Relaxed structures from a DFT study of Zr on Si's site in Si3N4 (P31c)

They can include metastable forms and reference structures, such as a clean host or a free molecule. Learned potentials proposed many of the starting structures, and made any amorphous part.

A periodic cell (N96Si71Zr), relaxed in r2SCAN:
168
Lattice="0 13.4278 0 11.6288 6.7139 0 -3.8763 6.7139 -11.2395" pbc="T T T"
N -2.828 8.904 -11.06
N 1.255 11.324 -11.023
N 5.303 13.389 -11.048
N -2.427 13.529 -10.979
N 1.209 15.566 -11.032
N -2.622 18.003 -11.026
N 4.988 18.119 -10.998
N 1.417 20.125 -11.023
N 5.07 22.276 -11.025
N 2.716 9.352 -9.707
N -1.669 11.121 -9.716
N 2.856 13.126 -9.711
N -1.147 16.055 -9.718
N 2.179 17.831 -9.713
N -1.033 19.839 -9.712
N 6.723 19.833 -9.715
N 6.064 24.536 -9.719
Si 1.324 12.311 -9.598
Si 6.123 12.844 -9.608
Si -1.619 12.868 -9.598
N 0.012 13.434 -9.59
N 7.765 13.396 -9.604
Si 0.321 15.134 -9.603
Si -2.552 18.997 -9.605
Si 5.166 19.047 -9.583
Si 2.237 19.568 -9.596
N 3.855 20.172 -9.564
Si 4.179 21.858 -9.593
Si 8.07 15.089 -9.537
N 6.608 15.935 -9.488
N 0.009 8.949 -8.757
N 7.749 22.373 -8.755
N 3.869 15.669 -8.728
Si -2.306 16.308 -8.455
Si -0.227 7.263 -8.429
Si 1.574 9.608 -8.434
Si -1.332 9.989 -8.437
Si 3.657 13.978 -8.428
Si 2.518 16.705 -8.432
Si 7.531 20.686 -8.437
Si 6.401 23.412 -8.438
Si 5.426 16.312 -8.344
N -2.58 8.803 -8.209
N 1.206 11.294 -8.215
N -2.458 13.438 -8.214
N 5.297 13.44 -8.216
N 1.242 15.544 -8.214
N -2.666 17.994 -8.216
N 5.081 18.015 -8.196
N 1.411 20.157 -8.209
N 5.119 22.262 -8.213
N -1.024 7.01 -6.892
N 2.181 9.024 -6.904
N -1.161 10.804 -6.906
N 6.591 10.804 -6.906
N 2.844 13.723 -6.9
N -1.689 15.736 -6.93
N 2.71 17.527 -6.901
N 6.717 20.44 -6.912
Si 2.238 7.29 -6.788
Si 0.31 11.726 -6.791
Si 8.06 11.724 -6.798
N -0.006 13.427 -6.785
N 7.749 13.426 -6.795
Si -1.637 14.003 -6.799
Si 6.112 13.995 -6.78
Si 1.316 14.546 -6.794
Si 9.078 14.534 -6.78
N 6.004 15.724 -6.817
Si 4.18 18.444 -6.781
N 3.869 20.144 -6.776
Si 5.189 21.262 -6.794
N 0.007 17.905 -5.957
N 3.87 11.182 -5.939
N 7.739 17.881 -5.931
Si -1.347 16.876 -5.677
Si -0.218 6.157 -5.619
Si 2.52 10.15 -5.63
Si 5.444 10.533 -5.629
Si 3.647 12.868 -5.62
Si 6.383 16.857 -5.585
Si 1.571 17.245 -5.627
Si 9.317 17.227 -5.638
Si 7.517 19.573 -5.641
N 1.419 6.692 -5.396
N 5.082 8.845 -5.41
N 1.243 11.311 -5.408
N 8.999 11.312 -5.416
N 5.294 13.38 -5.4
N 8.95 15.545 -5.404
N 1.212 15.557 -5.408
N 5.101 18.013 -5.396
N 9.163 20.101 -5.425
N -1.173 16.035 -4.177
N -1.023 6.387 -4.08
N 2.715 9.323 -4.106
N 6.057 11.101 -4.094
N 2.834 13.117 -4.089
N 6.594 16.036 -4.063
N 2.173 17.822 -4.089
N 9.969 17.788 -4.127
N 6.691 19.822 -4.123
Si 2.237 6.129 -3.971
N 3.864 6.705 -3.976
Si 4.183 8.404 -3.99
Si 1.302 12.301 -3.982
Si 9.075 12.282 -3.975
Si 6.114 12.834 -3.974
N -0.026 13.418 -3.976
N 7.752 13.403 -3.976
Si 0.293 15.122 -3.998
Si 8.06 15.11 -3.977
Si 5.174 19.01 -3.987
Si 9.982 19.514 -4.019
N 7.706 8.9 -3.206
N 0.008 8.939 -3.139
N 3.874 15.656 -3.144
Si 9.275 9.539 -2.942
Si 7.507 7.209 -2.84
Si -0.218 7.259 -2.808
Si 1.578 9.593 -2.829
Si 6.385 9.958 -2.834
Si 3.642 13.976 -2.814
Si 5.44 16.315 -2.806
Si 2.525 16.686 -2.825
Si 10.284 16.682 -2.83
N 1.427 6.734 -2.58
N 5.101 8.816 -2.599
N 8.968 11.239 -2.589
N 1.212 11.275 -2.606
N 5.284 13.442 -2.591
N 1.231 15.535 -2.609
N 8.997 15.538 -2.604
N 5.093 18.005 -2.598
N 9.09 19.965 -2.634
N 9.936 8.791 -1.573
N 2.77 4.047 -1.285
N 6.72 7.016 -1.29
Si 9.973 7.13 -1.275
N 2.21 9.037 -1.302
N 6.581 10.789 -1.307
N 2.83 13.759 -1.268
N 10.599 13.774 -1.275
N 6.042 15.745 -1.27
N 10.473 17.496 -1.29
Si 4.208 5.007 -1.175
N 3.88 6.705 -1.166
Si 2.262 7.31 -1.167
Si 5.19 7.832 -1.174
Si 0.328 11.682 -1.174
Si 8.025 11.74 -1.19
N 0 13.369 -1.183
N 7.734 13.445 -1.201
Si 6.107 14.015 -1.172
Si 1.272 14.542 -1.183
Si 9.057 14.558 -1.175
N 0.185 4.665 -0.45
N 3.88 11.2 -0.325
N 7.752 17.9 -0.322
Zr 10.34 10.067 -0.09
Si 1.617 3.861 -0.02
Si 7.526 6.158 -0.009
Si 2.543 10.15 -0.015
Si 5.448 10.539 -0.012
Si 3.649 12.885 -0.005
Si 11.45 12.974 0
Si 6.4 16.872 -0.002
Si 9.322 17.244 -0.01

A periodic cell (N96Si71Zr, charge +2), relaxed in r2SCAN:
168
Lattice="0 13.4278 0 11.6288 6.7139 0 -3.8763 6.7139 -11.2395" pbc="T T T"
Si -2.17 10.557 -11.227
N -2.774 8.948 -11.075
N -2.419 13.086 -11.119
N 5.337 18.25 -11.121
N 1.283 11.341 -11.036
N 5.264 13.547 -11.017
N 1.239 15.556 -11.02
Zr 4.962 16.033 -10.961
N -2.613 18.016 -11.038
N 1.405 20.099 -11.028
N 5.065 22.284 -11.038
N 2.716 9.343 -9.716
N -1.576 11.056 -9.679
N 2.849 13.13 -9.712
N -1.16 16.026 -9.73
N 2.257 17.812 -9.735
N -1.034 19.828 -9.724
N 6.647 19.865 -9.681
N 6.059 24.566 -9.733
Si 1.313 12.299 -9.598
Si -1.615 12.775 -9.584
Si 6.132 12.866 -9.595
N -0.005 13.421 -9.608
N 7.752 13.448 -9.635
Si 0.309 15.114 -9.609
Si 8.03 15.168 -9.624
N 6.48 15.957 -9.607
Si -2.566 19.022 -9.62
Si 2.227 19.566 -9.604
N 3.841 20.156 -9.584
Si 4.181 21.858 -9.6
Si 5.15 19.063 -9.506
N 3.905 15.659 -8.824
N 7.744 22.386 -8.779
N 0.019 8.917 -8.739
Si -2.312 16.317 -8.461
Si 7.531 20.704 -8.461
Si -0.222 7.237 -8.437
Si 1.577 9.599 -8.432
Si -1.322 9.942 -8.411
Si 3.654 13.935 -8.415
Si 2.507 16.696 -8.425
Si 6.395 23.424 -8.445
N -2.462 13.439 -8.253
Si 5.482 16.313 -8.265
N -2.643 8.825 -8.239
N 1.216 11.285 -8.216
N 5.298 13.443 -8.204
N 1.255 15.527 -8.229
N -2.681 18.003 -8.242
N 5.061 17.986 -8.187
N 1.413 20.121 -8.21
N 5.118 22.263 -8.222
N -1.042 7.003 -6.917
N 2.194 9.016 -6.907
N -1.154 10.784 -6.899
N 6.585 10.805 -6.908
N 2.859 13.741 -6.895
N -1.69 15.731 -6.937
N 2.727 17.486 -6.9
N 6.727 20.448 -6.923
Si 2.243 7.286 -6.798
Si 0.314 11.709 -6.792
Si 8.062 11.714 -6.812
N -0.003 13.413 -6.803
N 7.745 13.413 -6.803
Si -1.633 13.998 -6.821
Si 6.119 13.968 -6.76
Si 1.31 14.536 -6.795
Si 9.058 14.536 -6.814
N 6.028 15.709 -6.789
Si 4.169 18.442 -6.754
N 3.877 20.138 -6.79
Si 5.197 21.268 -6.794
N 0.008 17.894 -5.963
N 3.874 11.176 -5.923
N 7.745 17.89 -5.937
Si -1.343 16.859 -5.666
Si -0.221 6.153 -5.645
Si 2.523 10.136 -5.62
Si 5.451 10.533 -5.617
Si 3.645 12.858 -5.608
Si 6.402 16.871 -5.563
Si 1.567 17.234 -5.622
Si 9.322 17.226 -5.64
Si 7.527 19.585 -5.649
N 1.421 6.677 -5.423
N 5.088 8.845 -5.404
N 1.249 11.301 -5.411
N 9.001 11.297 -5.439
N 5.29 13.373 -5.39
N 1.211 15.548 -5.419
N 8.942 15.545 -5.428
N 5.114 18.021 -5.394
N 9.174 20.104 -5.439
N -1.031 6.399 -4.119
N 2.706 9.31 -4.087
N 6.076 11.106 -4.071
N 2.834 13.111 -4.086
N -1.15 16.031 -4.139
N 6.595 16.038 -4.065
N 2.196 17.817 -4.102
N 9.969 17.795 -4.129
N 6.71 19.837 -4.12
Si 2.24 6.124 -4
N 3.869 6.711 -3.978
Si 4.187 8.411 -3.984
Si 1.313 12.279 -3.981
Si 9.071 12.306 -4.035
Si 6.118 12.84 -3.967
N -0.005 13.407 -3.984
N 7.749 13.42 -3.986
Si 0.317 15.109 -4.003
Si 8.06 15.123 -3.998
Si 5.188 19.025 -3.986
Si 10.003 19.519 -4.037
N 7.763 8.919 -3.203
N 3.888 15.65 -3.162
N -0.021 8.917 -3.089
Si 7.538 7.234 -2.858
Si 9.324 9.592 -2.901
Si -0.249 7.226 -2.811
Si 1.56 9.554 -2.807
Si 6.438 9.951 -2.838
Si 3.639 13.976 -2.819
Si 5.445 16.318 -2.811
Si 2.545 16.682 -2.835
Si 10.277 16.7 -2.828
N 1.401 6.709 -2.624
N 5.127 8.842 -2.594
N 1.216 11.252 -2.601
N 8.97 11.284 -2.649
N 5.277 13.427 -2.584
N 1.239 15.546 -2.618
N 8.965 15.587 -2.617
N 5.125 18.011 -2.606
N 9.139 20.031 -2.642
N 9.85 8.898 -1.395
N 2.822 4.015 -1.291
N 6.762 7.082 -1.277
Si 10.014 7.181 -1.292
N 2.166 8.96 -1.259
Si 8.114 11.818 -1.256
N 10.459 13.683 -1.336
N 2.83 13.756 -1.274
N 6.041 15.752 -1.27
N 10.469 17.532 -1.292
Si 4.233 5.004 -1.19
N 3.896 6.703 -1.193
Si 2.237 7.211 -1.21
Si 5.186 7.841 -1.186
N 6.752 10.691 -1.206
Si 0.336 11.699 -1.184
N 0.014 13.402 -1.187
N 7.698 13.466 -1.198
Si 6.072 14.025 -1.169
Si 1.292 14.582 -1.182
Si 8.997 14.604 -1.216
N 0.625 5.16 -0.275
N 3.888 11.174 -0.341
N 7.773 17.919 -0.327
Si 10.759 12.589 -0.056
Si 7.507 6.153 -0.01
Si 2.526 10.126 -0.021
Si 5.45 10.531 -0.007
Si 3.634 12.87 -0.017
Si 6.414 16.876 -0.004
Si 9.335 17.244 -0.017

A periodic cell (N96Si71Zr, charge -2), relaxed in r2SCAN:
168
Lattice="0 13.4278 0 11.6288 6.7139 0 -3.8763 6.7139 -11.2395" pbc="T T T"
Si 7.577 19.645 -11.235
Si 2.519 23.576 -11.223
N -2.703 8.924 -11.049
N 1.256 11.323 -11.004
N 5.27 13.346 -10.98
N -2.43 13.547 -10.953
N 1.213 15.569 -11.016
N -2.618 17.992 -11.023
N 5.002 18.062 -10.992
N 1.429 20.114 -11.012
N 5.07 22.274 -11.018
N 2.722 9.344 -9.69
N -1.643 11.137 -9.704
N 2.851 13.125 -9.697
N -1.143 16.055 -9.713
N 2.169 17.828 -9.692
N -1.027 19.824 -9.71
N 6.729 19.816 -9.703
N 6.045 24.512 -9.694
Si 1.324 12.314 -9.58
Si 6.103 12.821 -9.571
Si -1.619 12.874 -9.579
N 7.746 13.349 -9.569
N 0.014 13.441 -9.573
Si 0.327 15.139 -9.589
Si 7.969 15.063 -9.643
Si -2.557 18.993 -9.606
Si 5.173 19.004 -9.607
Si 2.248 19.564 -9.582
N 3.865 20.16 -9.561
Si 4.186 21.843 -9.587
N 6.713 16.123 -9.298
N 0.017 8.954 -8.756
N 3.887 15.674 -8.699
N 7.746 22.357 -8.744
Si -1.361 9.962 -8.451
Si -2.311 16.299 -8.457
Si -0.24 7.273 -8.429
Si 1.573 9.612 -8.425
Si 3.664 13.982 -8.42
Si 2.535 16.707 -8.415
Si 7.528 20.666 -8.421
Si 6.399 23.396 -8.426
N -2.566 8.739 -8.275
Si 5.447 16.355 -8.296
N 1.211 11.297 -8.199
N -2.458 13.433 -8.185
N 5.289 13.426 -8.174
N 1.252 15.546 -8.201
N -2.663 17.982 -8.216
N 5.044 18.043 -8.169
N 1.409 20.165 -8.202
N 5.119 22.247 -8.198
N -1.025 7.017 -6.886
N 2.174 9.033 -6.891
N -1.17 10.792 -6.909
N 6.591 10.799 -6.897
N 2.842 13.727 -6.889
N -1.685 15.735 -6.938
N 2.709 17.531 -6.879
N 6.721 20.441 -6.884
Si 2.232 7.3 -6.78
Si 0.298 11.722 -6.783
Si 8.056 11.735 -6.811
N -0.007 13.426 -6.775
N 7.737 13.434 -6.789
Si -1.639 14.002 -6.764
Si 6.104 14.013 -6.758
Si 1.315 14.548 -6.779
Si 9.066 14.549 -6.816
Si 4.171 18.461 -6.756
N 3.859 20.159 -6.751
Si 5.191 21.259 -6.774
N 5.944 15.731 -6.742
N 0.017 17.925 -5.975
N 3.865 11.185 -5.931
N 7.738 17.894 -5.912
Si -1.337 16.897 -5.708
Si -0.215 6.171 -5.616
Si 2.513 10.158 -5.619
Si 5.442 10.539 -5.62
Si 3.645 12.872 -5.611
Si 6.379 16.876 -5.557
Si 1.567 17.246 -5.615
Si 9.319 17.243 -5.623
Si 7.528 19.586 -5.6
N 1.421 6.705 -5.382
N 5.08 8.852 -5.396
N 1.237 11.319 -5.398
N 9.008 11.334 -5.44
N 5.289 13.378 -5.383
N 1.21 15.562 -5.398
N 8.947 15.555 -5.418
N 5.103 18.042 -5.37
N 9.172 20.108 -5.38
N -1.174 16.064 -4.223
N -1.023 6.4 -4.08
N 2.712 9.322 -4.101
N 6.049 11.111 -4.087
N 2.837 13.12 -4.079
N 2.174 17.83 -4.082
N 9.965 17.8 -4.103
N 6.718 19.831 -4.078
Si 2.243 6.135 -3.959
N 3.87 6.712 -3.954
Si 4.184 8.41 -3.975
Si 1.294 12.313 -3.968
Si 9.062 12.313 -3.999
Si 6.117 12.84 -3.966
N -0.024 13.431 -3.969
N 7.744 13.433 -3.993
Si 0.276 15.136 -3.979
Si 8.067 15.13 -3.98
N 6.608 16.063 -4.036
Si 5.199 19.032 -3.959
Si 9.967 19.542 -3.912
N 7.676 8.907 -3.248
N 0.007 8.937 -3.13
N 3.89 15.668 -3.148
Si 9.233 9.594 -3.024
Si 7.583 7.215 -2.789
Si -0.219 7.257 -2.796
Si 1.577 9.591 -2.822
Si 6.382 9.962 -2.828
Si 3.655 13.987 -2.811
Si 5.452 16.324 -2.785
Si 2.535 16.693 -2.817
Si 10.285 16.689 -2.812
N 1.431 6.741 -2.57
N 5.085 8.834 -2.58
N 1.216 11.268 -2.605
N 8.902 11.278 -2.649
N 5.294 13.446 -2.585
N 1.25 15.54 -2.61
N 9.005 15.531 -2.598
N 5.12 18.015 -2.577
N 9.144 20.011 -2.516
N 9.905 8.891 -1.711
N 2.805 4.058 -1.29
N 6.723 7.03 -1.267
N 2.212 9.034 -1.295
N 6.582 10.786 -1.299
N 2.872 13.768 -1.265
N 10.605 13.768 -1.264
N 6.037 15.735 -1.252
N 10.486 17.485 -1.269
Si 4.224 5.019 -1.163
Si 5.199 7.841 -1.163
Si 0.329 11.698 -1.173
Si 8.059 11.71 -1.167
N 0.072 13.372 -1.192
N 7.745 13.43 -1.193
Si 6.122 14.002 -1.162
Si 9.061 14.547 -1.165
Si 1.314 14.553 -1.165
N 3.887 6.714 -1.149
Si 2.261 7.307 -1.145
Si 10.126 7.4 -0.973
N 0.233 4.662 -0.468
N 3.887 11.195 -0.32
N 7.738 17.882 -0.319
Zr 10.452 9.913 -0.08
Si 1.648 3.874 -0.015
Si 7.531 6.147 -0.004
Si 2.546 10.15 -0.011
Si 5.459 10.54 -0.001
Si 3.661 12.882 0.001
Si 9.319 17.251 -0.002

A periodic cell (N96Si71Zr, charge -4), relaxed in r2SCAN:
168
Lattice="0 13.4278 0 11.6288 6.7139 0 -3.8763 6.7139 -11.2395" pbc="T T T"
Si 3.683 12.857 -11.235
Si 7.595 19.636 -11.233
Si 2.54 23.572 -11.218
Si 5.462 23.983 -11.234
N -2.68 8.893 -11.013
N 1.266 11.311 -11.001
N 5.311 13.252 -11.018
N -2.411 13.558 -10.958
N 1.229 15.565 -11.012
N -2.611 17.974 -11.011
N 5.056 18.086 -11.049
N 1.443 20.124 -11.016
N 5.088 22.281 -11.016
N 2.735 9.335 -9.685
N -1.616 11.139 -9.72
N 2.861 13.12 -9.698
N -1.127 16.05 -9.709
N 2.192 17.826 -9.693
N -1.002 19.813 -9.69
N 6.747 19.831 -9.704
N 6.085 24.513 -9.686
Si 1.337 12.31 -9.585
Si 6.133 12.834 -9.596
Si -1.602 12.875 -9.591
N 0.032 13.438 -9.581
N 7.773 13.407 -9.582
Si 0.343 15.137 -9.578
Si 8.059 15.126 -9.596
N 6.609 15.969 -9.572
Si -2.546 19.015 -9.625
Si 5.207 18.99 -9.643
Si 2.269 19.565 -9.603
N 3.892 20.15 -9.57
Si 4.209 21.836 -9.593
N 0.024 8.95 -8.746
N 3.884 15.666 -8.708
N 7.767 22.364 -8.746
Si -2.293 16.319 -8.455
Si -0.209 7.258 -8.433
Si 1.587 9.603 -8.42
Si -1.328 9.994 -8.447
Si 3.665 13.979 -8.415
Si 5.475 16.318 -8.413
Si 2.54 16.703 -8.41
Si 7.55 20.675 -8.43
Si 6.423 23.399 -8.423
N -2.584 8.825 -8.222
N 1.231 11.291 -8.202
N -2.437 13.435 -8.194
N 5.3 13.428 -8.194
N 1.26 15.548 -8.191
N -2.669 18.002 -8.235
N 5.084 18.013 -8.21
N 1.439 20.163 -8.209
N 5.137 22.25 -8.202
N -1.006 7.029 -6.894
N 2.193 9.021 -6.891
N -1.138 10.813 -6.907
N 6.61 10.804 -6.897
N 2.844 13.739 -6.886
N -1.681 15.75 -6.942
N 2.719 17.529 -6.878
N 6.742 20.452 -6.891
Si 2.255 7.286 -6.781
Si 0.328 11.738 -6.782
Si 8.071 11.751 -6.819
N 0.011 13.431 -6.788
N 7.761 13.454 -6.807
Si -1.612 14.021 -6.774
Si 6.124 14.018 -6.783
Si 9.091 14.563 -6.805
N 6.033 15.749 -6.836
Si 4.199 18.437 -6.787
N 3.887 20.144 -6.767
Si 5.209 21.261 -6.781
Si 1.31 14.579 -6.724
N 3.885 11.179 -5.982
N 7.778 17.914 -5.959
N -0.001 17.923 -5.933
Si -0.216 6.169 -5.611
Si 2.534 10.162 -5.626
Si 5.455 10.55 -5.622
Si 3.662 12.868 -5.62
Si -1.368 16.871 -5.645
Si 6.426 16.889 -5.613
Si 1.552 17.23 -5.602
Si 9.351 17.266 -5.622
Si 7.562 19.598 -5.617
N 9.013 11.373 -5.457
N 1.434 6.697 -5.388
N 5.096 8.852 -5.4
N 1.25 11.305 -5.403
N 5.303 13.396 -5.415
N 1.132 15.591 -5.377
N 9.009 15.571 -5.417
N 5.145 18.048 -5.397
N 9.198 20.108 -5.404
N -1.309 16.017 -4.205
N -1.026 6.425 -4.085
N 2.732 9.33 -4.104
N 6.027 11.139 -4.086
N 2.893 13.049 -4.104
N 6.721 16.136 -4.073
N 2.207 17.824 -4.082
N 9.957 17.83 -4.085
N 6.756 19.839 -4.091
Si 2.26 6.125 -3.964
N 3.892 6.711 -3.967
Si 4.199 8.415 -3.976
Si 1.324 12.332 -3.975
Si 9.048 12.328 -4.013
N 0.016 13.44 -3.967
N 7.732 13.462 -4.016
Si 8.116 15.137 -3.994
Si 5.233 19.038 -3.974
Si 6.079 12.888 -3.95
Si 10.031 19.588 -3.947
Si 0.227 15.218 -3.714
N 7.661 8.949 -3.232
N 4.111 15.74 -3.243
N 0.028 8.944 -3.141
N 1.871 15.155 -2.876
Si 2.71 16.658 -2.882
Si -0.21 7.265 -2.798
Si 7.57 7.284 -2.804
Si 1.594 9.607 -2.822
Si 9.265 9.556 -2.792
Si 6.378 9.994 -2.826
Si 3.477 14.138 -2.826
Si 5.595 16.374 -2.797
Si 10.307 16.697 -2.812
N 8.898 11.335 -2.656
N 1.447 6.745 -2.58
N 5.088 8.837 -2.574
N 1.224 11.272 -2.606
N 5.246 13.491 -2.595
N 9.035 15.533 -2.602
N 5.192 18.059 -2.567
N 9.191 20.176 -2.579
N -0.173 2.224 -2.069
N 2.829 4.021 -1.309
N 6.745 7.028 -1.268
N 2.232 9.04 -1.298
N 6.574 10.815 -1.296
N 10.622 13.775 -1.261
Si 1.163 14.647 -1.293
N 6.098 15.752 -1.256
N 10.498 17.465 -1.268
Si 4.24 5.004 -1.169
N 3.898 6.705 -1.153
Si 2.274 7.312 -1.153
Si 5.215 7.837 -1.161
Si 0.339 11.696 -1.162
Si 8.061 11.737 -1.19
N 7.737 13.457 -1.203
N 2.846 13.766 -1.216
Si 6.098 14.007 -1.2
Si 9.069 14.552 -1.167
Si 10.068 7.414 -1.11
N 0.027 13.321 -1.124
N 0.24 4.659 -0.43
Zr 10.39 9.852 -0.447
N 3.898 11.196 -0.297
N 7.748 17.878 -0.316
Si 1.642 3.842 -0.028
Si 2.562 10.154 -0.004
Si 5.465 10.546 0.001
Si 3.659 12.904 -0.017

A periodic cell (N96Si71Zr, charge -3, atomic moments summing to 0.5 μB), relaxed in r2SCAN:
168
Lattice="0 13.4278 0 11.6288 6.7139 0 -3.8763 6.7139 -11.2395" pbc="T T T"
Si -2.296 10.552 -11.232
Si 1.613 17.247 -11.233
Si 7.55 19.64 -11.226
Si 2.517 23.569 -11.236
Si 5.461 24.026 -11.199
N 5.297 13.269 -11.128
N -2.731 8.853 -11.049
N 1.246 11.309 -11.012
N -2.438 13.526 -10.973
N 1.226 15.557 -11.026
Zr 6.506 16.696 -10.985
N -2.573 17.947 -11.045
N 5.025 18.188 -11.027
N 1.445 20.113 -11.026
N 5.079 22.309 -11.016
N 2.709 9.339 -9.701
N -1.635 11.126 -9.715
N 2.852 13.127 -9.715
N -1.127 16.035 -9.711
N 2.184 17.83 -9.69
N -0.945 19.759 -9.7
N 6.72 19.845 -9.695
N 6.089 24.61 -9.705
Si 1.333 12.311 -9.595
Si -1.619 12.867 -9.6
Si 6.188 13.15 -9.6
N 7.942 13.28 -9.624
N 0.018 13.432 -9.582
Si 8.081 15.01 -9.557
Si 0.35 15.129 -9.587
Si -2.458 18.903 -9.602
Si 5.178 18.983 -9.552
Si 2.272 19.569 -9.585
N 3.872 20.186 -9.554
Si 4.196 21.858 -9.591
N 6.382 14.995 -9.519
N 0.002 8.937 -8.749
N 3.904 15.667 -8.719
N 7.749 22.38 -8.743
Si 5.588 16.38 -8.593
Si 6.397 23.463 -8.468
Si -0.211 7.244 -8.427
Si 1.566 9.602 -8.434
Si -1.351 9.981 -8.445
Si 3.678 13.979 -8.414
Si -2.295 16.275 -8.436
Si 2.585 16.704 -8.406
Si 7.521 20.695 -8.434
N -2.596 8.807 -8.211
N 1.206 11.289 -8.213
N -2.456 13.447 -8.213
N 1.262 15.552 -8.201
N -2.598 17.951 -8.184
N 1.432 20.166 -8.195
N 5.124 22.283 -8.205
N 5.214 13.268 -8.112
N 4.937 18.081 -8.132
N -1.029 7.004 -6.894
N 2.165 9.041 -6.892
N -1.164 10.798 -6.908
N 6.611 10.791 -6.896
N 2.823 13.725 -6.888
N -1.681 15.714 -6.902
N 6.052 15.761 -6.912
N 2.669 17.527 -6.853
N 6.718 20.456 -6.896
Si 2.233 7.31 -6.766
Si 0.309 11.719 -6.792
Si 8.067 11.726 -6.817
N -0.005 13.418 -6.784
N 7.734 13.423 -6.811
Si -1.635 13.987 -6.792
Si 6.087 14.031 -6.825
Si 9.059 14.532 -6.798
Si 1.312 14.551 -6.788
Si 5.186 21.277 -6.791
Si 4.126 18.465 -6.736
N 3.85 20.186 -6.706
N 3.879 11.19 -5.923
N -0.018 17.899 -5.924
N 7.732 17.889 -5.922
Si -0.234 6.155 -5.609
Si 2.527 10.162 -5.624
Si 5.459 10.541 -5.63
Si 3.661 12.884 -5.63
Si -1.369 16.863 -5.642
Si 6.358 16.854 -5.644
Si 1.541 17.234 -5.6
Si 9.308 17.226 -5.641
Si 7.509 19.575 -5.633
N 1.404 6.694 -5.383
N 5.089 8.857 -5.397
N 1.24 11.31 -5.404
N 8.991 11.318 -5.42
N 5.292 13.43 -5.39
N 1.183 15.548 -5.392
N 8.958 15.543 -5.411
N 5.085 18.017 -5.372
N 9.162 20.088 -5.425
N -1.188 2.607 -4.131
N -1.037 6.399 -4.075
N 2.716 9.322 -4.104
N 6.058 11.115 -4.091
N 2.839 13.112 -4.088
N 6.584 16.044 -4.089
N 2.157 17.817 -4.065
N 9.97 17.78 -4.128
N 6.688 19.834 -4.112
Si 2.229 6.125 -3.961
Si 4.189 8.407 -3.982
Si 1.307 12.298 -3.977
Si 9.057 12.288 -3.983
Si 6.113 12.853 -3.987
N -0.026 13.407 -3.982
N 7.747 13.422 -3.992
Si 0.274 15.115 -3.976
Si 8.056 15.125 -3.987
Si 5.176 19.011 -3.972
Si 9.979 19.507 -4.015
N 3.859 6.706 -3.948
N 7.717 8.916 -3.189
N 0.008 8.936 -3.133
N 3.868 15.655 -3.139
Si 7.517 7.228 -2.833
Si -0.23 7.256 -2.794
Si 1.579 9.588 -2.825
Si 9.293 9.556 -2.84
Si 6.401 9.974 -2.823
Si 3.645 13.97 -2.811
Si 5.439 16.313 -2.817
Si 2.514 16.678 -2.8
Si 10.282 16.687 -2.816
N 9.101 19.994 -2.651
N 1.416 6.727 -2.575
N 5.108 8.823 -2.592
N 1.215 11.269 -2.602
N 8.936 11.261 -2.619
N 5.288 13.442 -2.593
N 1.239 15.509 -2.605
N 8.994 15.546 -2.607
N 5.089 18 -2.587
N 9.898 8.822 -1.466
N 2.761 4.039 -1.267
N 6.713 6.997 -1.294
Si 9.968 7.171 -1.266
N 2.233 9.012 -1.314
N 6.6 10.801 -1.298
N 2.848 13.721 -1.27
N 10.6 13.782 -1.262
N 6.027 15.741 -1.275
N 10.48 17.493 -1.283
Si 4.197 4.993 -1.161
N 3.88 6.696 -1.156
Si 2.254 7.288 -1.157
Si 5.197 7.824 -1.171
Si 0.332 11.678 -1.153
Si 8.068 11.754 -1.183
N 0.003 13.363 -1.192
N 7.74 13.468 -1.224
Si 6.12 14.012 -1.178
Si 1.286 14.519 -1.172
Si 9.059 14.58 -1.157
N 0.167 4.636 -0.429
N 3.917 11.17 -0.34
N 7.729 17.872 -0.33
Si 7.53 6.129 -0.011
Si 2.584 10.113 -0.026
Si 3.689 12.854 -0.011
